Relaxed structures: Mg3Sc4Rh

One point defect at a time was put into Mg3Sc4Rh: Sc vacancy (12-fold site); Sc vacancy (13-fold site). The perfect cell has 32 atoms. Its lattice was held, and the atoms relaxed.

Mg3Sc4Rh (P4/mmm), spin-polarized, relaxed in r2SCAN:
{"group": "P4/mmm", "cell": {"a": 3.344, "c": 15.426}, "sites": [["Mg", "1c", 0.5, 0.5, 0], ["Mg", "2h", 0.5, 0.5, 0.2648], ["Rh", "1d", 0.5, 0.5, 0.5], ["Sc", "2g", 0, 0, 0.1336], ["Sc", "2g", 0, 0, 0.4021]]}

Mg3Sc4Rh (P4/mmm), spin-polarized, relaxed in r2SCAN+D3(BJ)-ATM:
{"group": "P4/mmm", "cell": {"a": 3.338, "c": 15.226}, "sites": [["Mg", "1c", 0.5, 0.5, 0], ["Mg", "2h", 0.5, 0.5, 0.2646], ["Rh", "1d", 0.5, 0.5, 0.5], ["Sc", "2g", 0, 0, 0.1335], ["Sc", "2g", 0, 0, 0.4012]]}

A neutral Sc vacancy (12-fold site) in Mg3Sc4Rh (P4/mmm), 32-atom cell, spin-polarized, relaxed in r2SCAN:
{"group": "I4mm", "cell": {"a": 6.687, "c": 30.852}, "sites": [["Mg", "8c", 0.2398, 0.2398, 0.0021], ["Mg", "8c", 0.2432, 0.2432, 0.13], ["Mg", "8c", 0.2461, 0.2461, 0.3682], ["Rh", "8c", 0.2481, 0.2481, 0.7497], ["Sc", "2a", 0, 0, 0.2017], ["Sc", "2a", 0, 0, 0.2981], ["Sc", "2a", 0, 0, 0.4372], ["Sc", "2a", 0, 0, 0.5654], ["Sc", "2a", 0, 0, 0.7003], ["Sc", "2a", 0, 0, 0.7991], ["Sc", "2a", 0, 0, 0.9309], ["Sc", "4b", 0, 0.5, 0.0664], ["Sc", "4b", 0, 0.5, 0.1997], ["Sc", "4b", 0, 0.5, 0.2982], ["Sc", "4b", 0, 0.5, 0.4356]]}

A neutral Sc vacancy (12-fold site) in Mg3Sc4Rh (P4/mmm), 32-atom cell, spin-polarized, relaxed in PBEsol:
{"group": "I4mm", "cell": {"a": 6.516, "c": 31.858}, "sites": [["Mg", "8c", 0.2439, 0.2439, 0.0021], ["Mg", "8c", 0.2439, 0.2439, 0.1307], ["Mg", "8c", 0.2481, 0.2481, 0.3678], ["Rh", "8c", 0.2489, 0.2489, 0.7495], ["Sc", "2a", 0, 0, 0.2022], ["Sc", "2a", 0, 0, 0.2972], ["Sc", "2a", 0, 0, 0.435], ["Sc", "2a", 0, 0, 0.5668], ["Sc", "2a", 0, 0, 0.7013], ["Sc", "2a", 0, 0, 0.7975], ["Sc", "2a", 0, 0, 0.9324], ["Sc", "4b", 0, 0.5, 0.0669], ["Sc", "4b", 0, 0.5, 0.2007], ["Sc", "4b", 0, 0.5, 0.297], ["Sc", "4b", 0, 0.5, 0.4353]]}

A neutral Sc vacancy (12-fold site) in Mg3Sc4Rh (P4/mmm), 32-atom cell, spin-polarized, relaxed in r2SCAN+D3(BJ)-ATM:
{"group": "I4mm", "cell": {"a": 6.675, "c": 30.452}, "sites": [["Mg", "8c", 0.2385, 0.2385, 0.0023], ["Mg", "8c", 0.2423, 0.2423, 0.1297], ["Mg", "8c", 0.2454, 0.2454, 0.3683], ["Rh", "8c", 0.2479, 0.2479, 0.7497], ["Sc", "2a", 0, 0, 0.2014], ["Sc", "2a", 0, 0, 0.2984], ["Sc", "2a", 0, 0, 0.4379], ["Sc", "2a", 0, 0, 0.5652], ["Sc", "2a", 0, 0, 0.6996], ["Sc", "2a", 0, 0, 0.7998], ["Sc", "2a", 0, 0, 0.9305], ["Sc", "4b", 0, 0.5, 0.0663], ["Sc", "4b", 0, 0.5, 0.1992], ["Sc", "4b", 0, 0.5, 0.2987], ["Sc", "4b", 0, 0.5, 0.4357]]}

A neutral Sc vacancy (13-fold site) in Mg3Sc4Rh (P4/mmm), 32-atom cell, spin-polarized, relaxed in r2SCAN:
{"group": "I4mm", "cell": {"a": 6.687, "c": 30.852}, "sites": [["Mg", "8c", 0.2363, 0.2363, 0.3647], ["Mg", "8c", 0.2383, 0.2383, 0.1372], ["Mg", "8c", 0.2488, 0.2488, 0.0008], ["Rh", "8c", 0.2297, 0.2297, 0.7512], ["Sc", "2a", 0, 0, 0.0667], ["Sc", "2a", 0, 0, 0.2678], ["Sc", "2a", 0, 0, 0.4358], ["Sc", "2a", 0, 0, 0.5713], ["Sc", "2a", 0, 0, 0.6999], ["Sc", "2a", 0, 0, 0.8029], ["Sc", "2a", 0, 0, 0.9281], ["Sc", "4b", 0, 0.5, 0.0704], ["Sc", "4b", 0, 0.5, 0.204], ["Sc", "4b", 0, 0.5, 0.299], ["Sc", "4b", 0, 0.5, 0.4317]]}

A neutral Sc vacancy (13-fold site) in Mg3Sc4Rh (P4/mmm), 32-atom cell, spin-polarized, relaxed in PBEsol:
{"group": "I4mm", "cell": {"a": 6.516, "c": 31.858}, "sites": [["Mg", "8c", 0.2402, 0.2402, 0.1365], ["Mg", "8c", 0.242, 0.242, 0.365], ["Mg", "8c", 0.2494, 0.2494, 0.501], ["Rh", "8c", 0.2353, 0.2353, 0.7498], ["Sc", "2a", 0, 0, 0.0666], ["Sc", "2a", 0, 0, 0.2792], ["Sc", "2a", 0, 0, 0.4341], ["Sc", "2a", 0, 0, 0.5712], ["Sc", "2a", 0, 0, 0.7004], ["Sc", "2a", 0, 0, 0.7995], ["Sc", "2a", 0, 0, 0.9301], ["Sc", "4b", 0, 0.5, 0.0705], ["Sc", "4b", 0, 0.5, 0.2038], ["Sc", "4b", 0, 0.5, 0.2973], ["Sc", "4b", 0, 0.5, 0.4324]]}

A neutral Sc vacancy (13-fold site) in Mg3Sc4Rh (P4/mmm), 32-atom cell, spin-polarized, relaxed in r2SCAN+D3(BJ)-ATM:
{"group": "I4mm", "cell": {"a": 6.675, "c": 30.452}, "sites": [["Mg", "8c", 0.2359, 0.2359, 0.3647], ["Mg", "8c", 0.237, 0.237, 0.1373], ["Mg", "8c", 0.2491, 0.2491, 0.0007], ["Rh", "8c", 0.2302, 0.2302, 0.751], ["Sc", "2a", 0, 0, 0.0664], ["Sc", "2a", 0, 0, 0.2685], ["Sc", "2a", 0, 0, 0.4358], ["Sc", "2a", 0, 0, 0.5718], ["Sc", "2a", 0, 0, 0.6993], ["Sc", "2a", 0, 0, 0.8032], ["Sc", "2a", 0, 0, 0.928], ["Sc", "4b", 0, 0.5, 0.0704], ["Sc", "4b", 0, 0.5, 0.2035], ["Sc", "4b", 0, 0.5, 0.2993], ["Sc", "4b", 0, 0.5, 0.4317]]}
